Relaxed structures: La3GaBr3

In La3GaBr3, every Ga atom was replaced by Sc, Mn or Co. Each began in the structure of La3GaBr3, and the atoms and the lattice relaxed within its symmetry.

La3ScBr3 (Pm-3m), held on the lattice of La3GaBr3, relaxed in PBE (VASP):
{"group": "Pm-3m", "cell": {"a": 6.145}, "sites": [["Br", "3d", 0, 0, 0.5], ["La", "3c", 0, 0.5, 0.5], ["Sc", "1b", 0.5, 0.5, 0.5]]}
